Relaxed structures: Be2ZnHgS4

Biaxial strain was applied to Be2ZnHgS4 in the (001) plane. Positive strain is tensile. The atoms and the rest of the lattice relaxed, so that the only stress is the imposed one.

Be2ZnHgS4 (P-42m), relaxed in r2SCAN (our DFT code):
{"group": "P-42m", "cell": {"a": 5.197, "c": 5.397}, "sites": [["Be", "2f", 0, 0.5, 0.5], ["Hg", "1a", 0, 0, 0], ["S", "4n", 0.2626, 0.2626, 0.7088], ["Zn", "1d", 0.5, 0.5, 0]]}

Be2ZnHgS4 (P-42m), relaxed in LDA (Quantum ESPRESSO):
{"group": "P-42m", "cell": {"a": 5.117, "c": 5.298}, "sites": [["Be", "2f", 0, 0.5, 0.5], ["Hg", "1a", 0, 0, 0], ["S", "4n", 0.2631, 0.2631, 0.7081], ["Zn", "1d", 0.5, 0.5, 0]]}

Be2ZnHgS4 (P-42m), relaxed in N12-SX (VASP):
{"group": "P-42m", "cell": {"a": 5.187, "c": 5.39}, "sites": [["Be", "2f", 0, 0.5, 0.5], ["Hg", "1a", 0, 0, 0], ["S", "4n", 0.2622, 0.2622, 0.708], ["Zn", "1d", 0.5, 0.5, 0]]}

Be2ZnHgS4 (P-42m), -1% biaxial strain in the (001) plane, relaxed in r2SCAN (our DFT code):
{"group": "P-42m", "cell": {"a": 5.146, "c": 5.452}, "sites": [["Be", "2f", 0, 0.5, 0.5], ["Hg", "1a", 0, 0, 0], ["S", "4n", 0.2627, 0.2627, 0.7088], ["Zn", "1d", 0.5, 0.5, 0]]}

Be2ZnHgS4 (P-42m), -1% biaxial strain in the (001) plane, relaxed in PBEsol (our DFT code):
{"group": "P-42m", "cell": {"a": 5.112, "c": 5.407}, "sites": [["Be", "2f", 0, 0.5, 0.5], ["Hg", "1a", 0, 0, 0], ["S", "4n", 0.2627, 0.2627, 0.7083], ["Zn", "1d", 0.5, 0.5, 0]]}

Be2ZnHgS4 (P-42m), -1% biaxial strain in the (001) plane, relaxed in LDA (Quantum ESPRESSO):
{"group": "P-42m", "cell": {"a": 5.066, "c": 5.356}, "sites": [["Be", "2f", 0, 0.5, 0.5], ["Hg", "1a", 0, 0, 0], ["S", "4n", 0.2632, 0.2632, 0.7081], ["Zn", "1d", 0.5, 0.5, 0]]}

Be2ZnHgS4 (P-42m), -1% biaxial strain in the (001) plane, relaxed in HSE06 (our DFT code):
{"group": "P-42m", "cell": {"a": 5.141, "c": 5.457}, "sites": [["Be", "2f", 0, 0.5, 0.5], ["Hg", "1a", 0, 0, 0], ["S", "4n", 0.2616, 0.2616, 0.7078], ["Zn", "1d", 0.5, 0.5, 0]]}

Be2ZnHgS4 (P-42m), -0.5% biaxial strain in the (001) plane, relaxed in r2SCAN (our DFT code):
{"group": "P-42m", "cell": {"a": 5.172, "c": 5.425}, "sites": [["Be", "2f", 0, 0.5, 0.5], ["Hg", "1a", 0, 0, 0], ["S", "4n", 0.2626, 0.2626, 0.7088], ["Zn", "1d", 0.5, 0.5, 0]]}

Be2ZnHgS4 (P-42m), -0.5% biaxial strain in the (001) plane, relaxed in PBEsol (our DFT code):
{"group": "P-42m", "cell": {"a": 5.138, "c": 5.378}, "sites": [["Be", "2f", 0, 0.5, 0.5], ["Hg", "1a", 0, 0, 0], ["S", "4n", 0.2627, 0.2627, 0.7083], ["Zn", "1d", 0.5, 0.5, 0]]}

Be2ZnHgS4 (P-42m), -0.5% biaxial strain in the (001) plane, relaxed in LDA (Quantum ESPRESSO):
{"group": "P-42m", "cell": {"a": 5.092, "c": 5.327}, "sites": [["Be", "2f", 0, 0.5, 0.5], ["Hg", "1a", 0, 0, 0], ["S", "4n", 0.2632, 0.2632, 0.7081], ["Zn", "1d", 0.5, 0.5, 0]]}

Be2ZnHgS4 (P-42m), -0.5% biaxial strain in the (001) plane, relaxed in HSE06 (our DFT code):
{"group": "P-42m", "cell": {"a": 5.167, "c": 5.43}, "sites": [["Be", "2f", 0, 0.5, 0.5], ["Hg", "1a", 0, 0, 0], ["S", "4n", 0.2616, 0.2616, 0.7078], ["Zn", "1d", 0.5, 0.5, 0]]}

Be2ZnHgS4 (P-42m), +0.5% biaxial strain in the (001) plane, relaxed in r2SCAN (our DFT code):
{"group": "P-42m", "cell": {"a": 5.224, "c": 5.369}, "sites": [["Be", "2f", 0, 0.5, 0.5], ["Hg", "1a", 0, 0, 0], ["S", "4n", 0.2626, 0.2626, 0.7088], ["Zn", "1d", 0.5, 0.5, 0]]}

Be2ZnHgS4 (P-42m), +0.5% biaxial strain in the (001) plane, relaxed in PBEsol (our DFT code):
{"group": "P-42m", "cell": {"a": 5.189, "c": 5.321}, "sites": [["Be", "2f", 0, 0.5, 0.5], ["Hg", "1a", 0, 0, 0], ["S", "4n", 0.2626, 0.2626, 0.7083], ["Zn", "1d", 0.5, 0.5, 0]]}

Be2ZnHgS4 (P-42m), +0.5% biaxial strain in the (001) plane, relaxed in LDA (Quantum ESPRESSO):
{"group": "P-42m", "cell": {"a": 5.143, "c": 5.269}, "sites": [["Be", "2f", 0, 0.5, 0.5], ["Hg", "1a", 0, 0, 0], ["S", "4n", 0.2631, 0.2631, 0.708], ["Zn", "1d", 0.5, 0.5, 0]]}

Be2ZnHgS4 (P-42m), +0.5% biaxial strain in the (001) plane, relaxed in HSE06 (our DFT code):
{"group": "P-42m", "cell": {"a": 5.219, "c": 5.375}, "sites": [["Be", "2f", 0, 0.5, 0.5], ["Hg", "1a", 0, 0, 0], ["S", "4n", 0.2615, 0.2615, 0.7078], ["Zn", "1d", 0.5, 0.5, 0]]}

Be2ZnHgS4 (P-42m), +1% biaxial strain in the (001) plane, relaxed in r2SCAN (our DFT code):
{"group": "P-42m", "cell": {"a": 5.249, "c": 5.34}, "sites": [["Be", "2f", 0, 0.5, 0.5], ["Hg", "1a", 0, 0, 0], ["S", "4n", 0.2626, 0.2626, 0.7088], ["Zn", "1d", 0.5, 0.5, 0]]}

Be2ZnHgS4 (P-42m), +1% biaxial strain in the (001) plane, relaxed in PBEsol (our DFT code):
{"group": "P-42m", "cell": {"a": 5.215, "c": 5.292}, "sites": [["Be", "2f", 0, 0.5, 0.5], ["Hg", "1a", 0, 0, 0], ["S", "4n", 0.2626, 0.2626, 0.7082], ["Zn", "1d", 0.5, 0.5, 0]]}

Be2ZnHgS4 (P-42m), +1% biaxial strain in the (001) plane, relaxed in LDA (Quantum ESPRESSO):
{"group": "P-42m", "cell": {"a": 5.168, "c": 5.239}, "sites": [["Be", "2f", 0, 0.5, 0.5], ["Hg", "1a", 0, 0, 0], ["S", "4n", 0.2631, 0.2631, 0.708], ["Zn", "1d", 0.5, 0.5, 0]]}

Be2ZnHgS4 (P-42m), +1% biaxial strain in the (001) plane, relaxed in HSE06 (our DFT code):
{"group": "P-42m", "cell": {"a": 5.245, "c": 5.348}, "sites": [["Be", "2f", 0, 0.5, 0.5], ["Hg", "1a", 0, 0, 0], ["S", "4n", 0.2615, 0.2615, 0.7078], ["Zn", "1d", 0.5, 0.5, 0]]}

Be2ZnHgS4 (P-42m), +1% biaxial strain in the (001) plane, relaxed in N12-SX (VASP):
{"group": "P-42m", "cell": {"a": 5.24, "c": 5.333}, "sites": [["Be", "2f", 0, 0.5, 0.5], ["Hg", "1a", 0, 0, 0], ["S", "4n", 0.2621, 0.2621, 0.708], ["Zn", "1d", 0.5, 0.5, 0]]}

Be2ZnHgS4 (P-42m), +1% biaxial strain in the (001) plane, other dimensions held, relaxed in r2SCAN (our DFT code):
{"group": "P-42m", "cell": {"a": 5.249, "c": 5.397}, "sites": [["Be", "2f", 0, 0.5, 0.5], ["Hg", "1a", 0, 0, 0], ["S", "4n", 0.2625, 0.2625, 0.7091], ["Zn", "1d", 0.5, 0.5, 0]]}

Be2ZnHgS4 (P-42m), +1% biaxial strain in the (001) plane, other dimensions held, relaxed in PBEsol (our DFT code):
{"group": "P-42m", "cell": {"a": 5.215, "c": 5.35}, "sites": [["Be", "2f", 0, 0.5, 0.5], ["Hg", "1a", 0, 0, 0], ["S", "4n", 0.2625, 0.2625, 0.7086], ["Zn", "1d", 0.5, 0.5, 0]]}

Be2ZnHgS4 (P-42m), +1% biaxial strain in the (001) plane, other dimensions held, relaxed in LDA (Quantum ESPRESSO):
{"group": "P-42m", "cell": {"a": 5.168, "c": 5.299}, "sites": [["Be", "2f", 0, 0.5, 0.5], ["Hg", "1a", 0, 0, 0], ["S", "4n", 0.263, 0.263, 0.7085], ["Zn", "1d", 0.5, 0.5, 0]]}

Be2ZnHgS4 (P-42m), +1% biaxial strain in the (001) plane, other dimensions held, relaxed in HSE06 (our DFT code):
{"group": "P-42m", "cell": {"a": 5.245, "c": 5.403}, "sites": [["Be", "2f", 0, 0.5, 0.5], ["Hg", "1a", 0, 0, 0], ["S", "4n", 0.2614, 0.2614, 0.7081], ["Zn", "1d", 0.5, 0.5, 0]]}
